Relaxed structures: CoAl5

In CoAl5, every Co atom was replaced by Ni, Rh or Ir. Each began in the structure of CoAl5, and the atoms and the lattice relaxed within its symmetry.

RhAl5 (R-3c), unstable to distortion according to a learned potential, relaxed in PBEsol (Quantum ESPRESSO):
{"group": "R-3c", "cell": {"a": 4.7, "c": 28.091}, "sites": [["Al", "12c", 0, 0, 0.1642], ["Al", "18e", 0, 0.3402, 0.25], ["Rh", "6b", 0, 0, 0]]}

IrAl5 (R-3c), relaxed in PBEsol (Quantum ESPRESSO):
{"group": "R-3c", "cell": {"a": 4.668, "c": 28.444}, "sites": [["Al", "12c", 0, 0, 0.1627], ["Al", "18e", 0, 0.3411, 0.75], ["Ir", "6b", 0, 0, 0]]}

IrAl5 (R-3c), held on the lattice of CoAl5, relaxed in PBEsol (Quantum ESPRESSO):
{"group": "R-3c", "cell": {"a": 4.668, "c": 27.207}, "sites": [["Al", "12c", 0, 0, 0.1644], ["Al", "18e", 0, 0.342, 0.75], ["Ir", "6b", 0, 0, 0]]}
